Computed properties of SrAu2ZrSe4 (Imm2)

The starting structure is that of GdAgSe2 (I4_1md), with Ag replaced by Au and Gd replaced by equal parts of Sr and Zr in one ordered arrangement.

Quantum ESPRESSO relaxed the cell in PBE, with GBRV 1.5 ultrasoft PBE pseudopotentials, cutoffs of 40 Ry for the orbitals and 320 Ry for the density, and Gaussian smearing of 0.1 eV. A copy was also relaxed with the machine-learned potential PET-OMAD-S.

Computing times, on virtual CPUs of a shared server
Method | k-points | One run
PBE (Quantum ESPRESSO) | 9×9×9 | 6.2 min on 8 CPUs
MS2 (VASP) | 9×9×9 | not given
PET-OMAD-S | n/a | under 1 s on 1 CPU
One run is the wall time to compute the 8-atom cell from scratch, at fixed geometry with those k-points, plus any analysis of its bands, orbitals and charges, which differs between methods.

A machine-learned potential finds that this structure, once disturbed, distorts and gains at least 189 meV per atom. The density of states is a broadened average over interpolated bands, and can be 20% or more from the value at the Fermi level itself.

{"space_group": "Imm2 (No. 44)", "abc_angstrom": [5.214, 5.62, 15.321], "angles": [90, 90, 90], "sites": [["Se", "2a", 0, 0, 0.0653], ["Se", "2b", 0, 0.5, 0.2546], ["Se", "2a", 0, 0, 0.4205], ["Se", "2b", 0.5, 0, 0.2579], ["Sr", "2b", 0, 0.5, 0.4698], ["Zr", "2a", 0, 0, 0.2312], ["Au", "2a", 0, 0, 0.7575], ["Au", "2b", 0.5, 0, 0.4632]]}

Property | Method and value
Formation energy (eV/atom) | PBE gives −0.782, PET-OMAD-S gives −0.736
Volume per atom (Å³) | PBE gives 28.06, PET-OMAD-S gives 26.21
Density of states at E_F (states/eV per atom) | PBE gives 0.14

It has no band gap in PBE.

At 0 K, PET-OMAD-S finds it unstable, with imaginary vibration at the zone centre (down to 101i cm⁻¹).